Relaxed structures: MgZn3O4

One point defect at a time was put into MgZn3O4: Mg vacancy; Zn vacancy (site 1 of 3); Zn vacancy (site 3 of 3). The perfect cell has 32 atoms. Its lattice was held, and the atoms relaxed.

A neutral Mg vacancy in MgZn3O4 (Pm), 32-atom cell, spin-polarized, relaxed in PBE (Quantum ESPRESSO):
31
Lattice="-5.261 0 5.6775 5.2612 0 5.6776 -5.2611 6.5846 -0.0001" pbc="T T T"
Zn 0.016 0.019 0.913
O -1.994 3.305 0.967
Zn -2.624 1.646 1.932
O -4.645 4.946 1.901
Zn -2.645 4.957 1.889
O -1.895 1.646 3.786
Mg 0.14 1.646 3.807
O -7.266 4.94 3.784
Mg -5.277 4.904 3.779
O -2.005 4.937 3.784
Zn -2.641 0.046 4.704
Zn -2.641 3.246 4.704
O 0.592 3.343 4.726
O -4.669 6.534 4.726
O -4.551 3.425 4.81
Zn -2.65 6.556 4.754
O -1.987 0.007 6.622
Zn -5.245 3.273 6.591
O -1.987 3.286 6.622
Zn 0.022 3.296 6.625
Zn -5.239 6.581 6.625
O -1.994 6.572 6.644
O 0.713 1.646 7.382
O -4.653 1.646 7.554
Zn -2.616 1.646 7.568
O -4.645 4.931 7.578
Zn -2.645 4.92 7.567
O -2.374 1.646 9.487
Mg -5.277 4.973 9.456
Zn -2.65 3.321 10.431
O -4.551 6.452 10.487

A neutral Zn vacancy (site 1 of 3) in MgZn3O4 (Pm), 32-atom cell, spin-polarized, relaxed in PBE (Quantum ESPRESSO):
31
Lattice="-5.261 0 5.6775 5.2612 0 5.6776 -5.2611 6.5846 -0.0001" pbc="T T T"
Zn 0.027 0 0.918
O -2.007 3.296 0.936
Zn -2.627 1.645 1.871
O -4.633 4.92 1.888
Zn -2.636 4.945 1.915
O -1.929 4.775 3.695
O -2.026 1.675 3.784
Mg 0.001 1.666 3.777
O -7.288 4.91 3.784
Mg -5.26 4.918 3.777
Zn -2.568 0 4.734
O 0.297 0 4.711
O -4.643 3.292 4.724
Zn -2.654 3.328 4.727
O 0.618 3.293 4.725
Zn 0.038 0 6.605
Zn -5.242 3.312 6.616
O -2.007 3.288 6.614
Zn 0.019 3.273 6.617
O -2.015 0 6.655
O 3.348 0 6.833
Zn -2.627 4.94 7.548
Zn -2.636 1.639 7.592
O 0.637 1.64 7.587
O -4.633 1.664 7.566
O -4.624 4.945 7.587
O -1.928 1.81 9.372
Mg 0.026 1.629 9.491
Mg -5.235 4.955 9.491
O 0.669 0 10.406
Zn -2.653 3.257 10.404

A neutral Zn vacancy (site 3 of 3) in MgZn3O4 (Pm), 32-atom cell, spin-polarized, relaxed in PBE (Quantum ESPRESSO):
31
Lattice="-5.261 0 5.6775 5.2612 0 5.6776 -5.2611 6.5846 -0.0001" pbc="T T T"
Zn 0.074 0 0.94
O -1.995 3.286 0.945
Zn -2.657 1.618 1.874
O -4.64 4.92 1.894
Zn -2.619 4.931 1.901
O -1.993 1.642 3.781
Mg 0.001 1.667 3.803
O -7.254 4.943 3.781
Mg -5.26 4.918 3.803
O -1.992 4.925 3.798
O 0.699 0 4.485
Zn -2.617 0 4.741
O -4.651 3.28 4.731
Zn -2.654 3.28 4.725
O 0.61 3.305 4.731
Zn 2.586 0 4.75
O -2.22 0 6.646
O 3.301 0 6.617
Zn -5.249 3.314 6.615
O -1.995 3.299 6.623
Zn 0.012 3.271 6.615
O -4.64 1.664 7.571
Zn -2.619 1.653 7.578
Zn -2.657 4.967 7.552
O 0.694 1.822 7.667
O -4.567 4.762 7.667
Mg -0.001 1.636 9.483
O -1.992 1.66 9.476
Mg -5.262 4.949 9.483
O 0.616 0 10.385
Zn -2.654 3.304 10.403
